Orthorhombic Sr4ZnSi3 from first principles

Sr4ZnSi3 was built from Sr4GaSi3 (Pmm2) by replacing Ga by Zn.

Method
r2SCAN: meta-GGA DFT (VASP), gave the structure
PBEsol: plane-wave DFT (VASP), relaxed for itself
MACE-MPA-0: machine-learned potential, relaxed for itself
N12: plane-wave DFT (VASP), relaxed for itself

Computing times, on virtual CPUs of a shared AMD EPYC server
Method | k-points | One run
r2SCAN (VASP) | 9×8×3 | 3.5 min on 6 CPUs
PBEsol (VASP) | 9×8×3 | 3.4 min on 1 CPU
N12 (VASP) | 9×8×3 | 2.3 min on 2 CPUs
MACE-MPA-0 | n/a | under 1 s on 1 CPU
One run is the wall time to compute the 8-atom cell from scratch, at fixed geometry with those k-points, plus any analysis of its bands, orbitals and charges, which differs between methods.

N12 is a nonseparable gradient functional of the Minnesota family, fitted to molecules and solids. The density of states is a broadened average over interpolated bands, and can be 20% or more from the value at the Fermi level itself.

Structure
The crystal is orthorhombic (Pmm2). Its primitive cell in extended XYZ format, in Å:
8
Lattice="0 4.1952 0 0 0 4.7126 11.6543 0 0" pbc="T T T"
Si 2.318 0 2.356
Si 6.629 2.098 0
Si 0.903 2.098 2.356
Zn 8.002 0 0
Sr 0.028 0 0
Sr 5.742 0 2.356
Sr 3.221 2.098 0
Sr 9.048 2.098 2.356

Stability
At 0 K, MACE-MPA-0 finds no imaginary vibration in a supercell of 64 atoms.

Properties
Property | Method and value
Formation energy (eV/atom) | r2SCAN gives −0.454, PBEsol gives −0.409, MACE-MPA-0 gives −0.395, N12 gives −0.261
Volume per atom (Å³) | r2SCAN gives 28.80, PBEsol gives 27.83, MACE-MPA-0 gives 28.59, N12 gives 27.17
Bulk modulus (GPa) | MACE-MPA-0 gives 40
Density of states at E_F (states/eV per atom) | r2SCAN gives 0.39, PBEsol gives 0.49, N12 gives 0.47

It has no band gap in r2SCAN, and the states at the Fermi level are mainly Sr d, Si p and Zn p.